Hexagonal Ta3PbS6 from first principles

This crystal was modelled from Ta3SnS6 (P63/mcm) by replacing Sn by Pb.

GPAW relaxed the cell in LDA, with GPAW's LDA PAW data sets, plane waves to 550 eV, Gaussian smearing of 0.1 eV. A copy was also relaxed with the machine-learned potential MACE-MPA-0.

Computing times, on virtual CPUs of a shared server
Method | k-points | One run
LDA (GPAW) | 7×7×3 | 3.5 min on 6 CPUs
r2SCAN+rVV10 (VASP) | 7×7×3 | not given
MACE-MPA-0 | n/a | under 1 s on 1 CPU
One run is the wall time to compute the 20-atom cell from scratch, at fixed geometry with those k-points, plus any analysis of its bands, orbitals and charges, which differs between methods.

The density of states is a broadened average over interpolated bands, and can be 20% or more from the value at the Fermi level itself. The formation energy's elemental references include the S8 molecule.

The crystal is hexagonal (P63/mcm). Its primitive cell in extended XYZ format, in Å:
20
Lattice="5.6987 0 0 -2.8493 4.9352 0 0 0 14.6731" pbc="T T T"
S 1.919 0 2.128
S -0.96 1.662 2.128
S 1.89 3.273 2.128
S 0.96 1.662 9.465
S 1.89 3.273 5.208
S 3.779 0 9.465
S -1.89 3.273 9.465
S -1.89 3.273 12.545
S 0.96 1.662 12.545
S -0.96 1.662 5.208
S 1.919 0 5.208
S 3.779 0 12.545
Pb 0 0 7.337
Pb 0 0 0
Ta 0 3.29 3.668
Ta 2.849 1.645 11.005
Ta 2.849 1.645 3.668
Ta 0 3.29 11.005
Ta 0 0 3.668
Ta 0 0 11.005

Method | Formation energy (eV/atom) | Volume per atom (Å³) | Bulk modulus (GPa) | Density of states within 0.4 eV of E_F (states/eV per atom)
LDA | −1.232 | 20.63 | n/a | 0.27
MACE-MPA-0 | −1.059 | 22.51 | 69 | n/a

It has no band gap in LDA, and the states at the Fermi level are mainly Ta d.

The measured lattice constant c is 14.84 Å (Yang et al., 2021), while LDA gives 14.673 Å.

At 0 K, MACE-MPA-0 finds no imaginary vibration in a supercell of 80 atoms.